Relaxed structures: Fe4Pt3Ni5

One point defect at a time was put into Fe4Pt3Ni5: Fe vacancy (next to 2 Fe, 6 Ni and 4 Pt); Ni vacancy (site 3 of 3). The perfect cell has 24 atoms. Its lattice was held, and the atoms relaxed.

Fe4Pt3Ni5 (Pm), spin-polarized, relaxed in PBEsol:
{"group": "Pm", "cell": {"a": 5.155, "b": 3.629, "c": 8.139, "beta": 108.46}, "sites": [["Fe", "1a", 0.4905, 0, 0.6644], ["Fe", "1a", 0.8261, 0, 0.3356], ["Fe", "1b", 0.0088, 0.5, 0.1652], ["Fe", "1b", 0.8437, 0.5, 0.8349], ["Ni", "1a", 0.1655, 0, 0], ["Ni", "1b", 0.1646, 0.5, 0.4984], ["Ni", "1b", 0.3364, 0.5, 0.8304], ["Ni", "1b", 0.5059, 0.5, 0.1696], ["Ni", "1b", 0.6662, 0.5, 0.5016], ["Pt", "1a", 0.3299, 0, 0.3332], ["Pt", "1a", 0.6658, 0, 0], ["Pt", "1a", 0.9966, 0, 0.6668]]}

A neutral Fe vacancy (next to 2 Fe, 6 Ni and 4 Pt) in Fe4Pt3Ni5 (Pm), 24-atom cell, spin-polarized, relaxed in PBEsol:
23
Lattice="-3.6287 0 -5.1548 3.6287 0 -5.1548 0 -7.7206 -2.5774" pbc="T T T"
Fe 0 -5.146 -11.135
Pt 0 -2.593 -11.136
Ni 0 -7.694 -8.59
Pt 0 -5.106 -8.582
Pt 0 -0.049 -8.567
Fe -1.81 -6.452 -7.358
Fe 1.81 -6.452 -7.358
Ni -1.81 -3.868 -7.298
Ni 1.81 -3.868 -7.298
Ni -1.828 -1.292 -7.305
Ni 1.828 -1.292 -7.305
Pt 0 -2.531 -6.056
Pt 0 -7.713 -6.016
Fe 0 -5.088 -5.975
Ni -1.807 -6.405 -4.758
Ni 1.807 -6.405 -4.758
Ni -1.799 -3.853 -4.735
Ni 1.799 -3.853 -4.735
Fe -1.851 -1.313 -4.73
Fe 1.851 -1.313 -4.73
Pt 0 -5.151 -3.42
Fe 0 -2.599 -3.406
Ni 0 -0.023 -0.846

A neutral Ni vacancy (site 3 of 3) in Fe4Pt3Ni5 (Pm), 24-atom cell, spin-polarized, relaxed in PBEsol:
23
Lattice="-3.6287 0 -5.1548 3.6287 0 -5.1548 0 -7.7206 -2.5774" pbc="T T T"
Fe 0 -5.148 -11.116
Pt 0 -2.579 -11.147
Pt 0 -5.191 -8.578
Pt 0 -0.008 -8.578
Fe 0 -2.609 -8.536
Fe -1.809 -6.453 -7.354
Fe 1.809 -6.453 -7.354
Ni -1.809 -3.87 -7.294
Ni 1.809 -3.87 -7.294
Ni -1.814 -1.305 -7.33
Ni 1.814 -1.305 -7.33
Pt 0 -7.712 -6.024
Fe 0 -5.109 -5.975
Pt 0 -2.523 -5.997
Ni -1.814 -6.415 -4.752
Ni 1.814 -6.415 -4.752
Fe -1.814 -1.268 -4.776
Fe 1.814 -1.268 -4.776
Ni -1.809 -3.85 -4.717
Ni 1.809 -3.85 -4.717
Pt 0 -5.147 -3.412
Fe 0 -2.576 -3.397
Ni 0 -0.001 -0.852
